Relaxed structures: Ti2Nb3VN6

Biaxial strain was applied to Ti2Nb3VN6 in the (001) plane. Positive strain is tensile. Indices refer to the conventional cell of the ordered crystal (Cm). The atoms and the rest of the lattice relaxed, so that the only stress is the imposed one.

Ti2Nb3VN6 (Cm), -1% biaxial strain in the (001) plane, relaxed in PBE:
{"group": "Cm", "cell": {"a": 9.641, "b": 4.272, "c": 6.133, "beta": 108.33}, "sites": [["N", "2a", 0.0014, 0.5, 0.4947], ["N", "2a", 0.0083, 0.5, 0.0083], ["N", "2a", 0.1613, 0, 0.8352], ["N", "2a", 0.1781, 0, 0.3307], ["N", "2a", 0.3222, 0.5, 0.1673], ["N", "2a", 0.327, 0.5, 0.6686], ["Nb", "2a", 0.3346, 0, 0.6738], ["Nb", "2a", 0.4956, 0.5, 0.4849], ["Nb", "2a", 0.4969, 0.5, 0.0147], ["Ti", "2a", 0.168, 0.5, 0.336], ["Ti", "2a", 0.1701, 0.5, 0.8496], ["V", "2a", 0.3365, 0, 0.1362]]}

Ti2Nb3VN6 (Cm), -2% biaxial strain in the (001) plane, relaxed in PBE:
{"group": "Cm", "cell": {"a": 9.544, "b": 4.229, "c": 6.178, "beta": 108.13}, "sites": [["N", "2a", 0.0017, 0.5, 0.4936], ["N", "2a", 0.0077, 0.5, 0.0103], ["N", "2a", 0.16, 0, 0.833], ["N", "2a", 0.1793, 0, 0.3313], ["N", "2a", 0.3227, 0.5, 0.1673], ["N", "2a", 0.328, 0.5, 0.6711], ["Nb", "2a", 0.3353, 0, 0.6735], ["Nb", "2a", 0.4958, 0.5, 0.4853], ["Nb", "2a", 0.4979, 0.5, 0.017], ["Ti", "2a", 0.1689, 0.5, 0.8492], ["Ti", "2a", 0.1698, 0.5, 0.3368], ["V", "2a", 0.3329, 0, 0.1316]]}

Ti2Nb3VN6 (Cm), -3% biaxial strain in the (001) plane, relaxed in PBE:
{"group": "Cm", "cell": {"a": 9.446, "b": 4.186, "c": 6.226, "beta": 107.42}, "sites": [["N", "2a", 0.0157, 0.5, 0.5089], ["N", "2a", 0.1655, 0, 0.8349], ["N", "2a", 0.1714, 0, 0.3225], ["N", "2a", 0.3206, 0.5, 0.1593], ["N", "2a", 0.3251, 0.5, 0.657], ["N", "2a", 0.4947, 0, 0.0015], ["Nb", "2a", 0.3353, 0, 0.6611], ["Nb", "2a", 0.4915, 0.5, 0.0054], ["Nb", "2a", 0.4976, 0.5, 0.4898], ["Ti", "2a", 0.1614, 0.5, 0.3118], ["Ti", "2a", 0.1696, 0.5, 0.8394], ["V", "2a", 0.3517, 0, 0.2084]]}

Ti2Nb3VN6 (Cm), -3% biaxial strain in the (001) plane, other dimensions held, relaxed in PBE:
{"group": "Cm", "cell": {"a": 9.447, "b": 4.186, "c": 6.077, "beta": 107.98}, "sites": [["N", "2a", 0.0019, 0.5, 0.4932], ["N", "2a", 0.0082, 0.5, 0.0116], ["N", "2a", 0.1608, 0, 0.8336], ["N", "2a", 0.1797, 0, 0.3313], ["N", "2a", 0.3218, 0.5, 0.1656], ["N", "2a", 0.3271, 0.5, 0.6699], ["Nb", "2a", 0.3362, 0, 0.6751], ["Nb", "2a", 0.4956, 0.5, 0.4853], ["Nb", "2a", 0.4974, 0.5, 0.015], ["Ti", "2a", 0.1675, 0.5, 0.8463], ["Ti", "2a", 0.1697, 0.5, 0.3363], ["V", "2a", 0.334, 0, 0.1367]]}
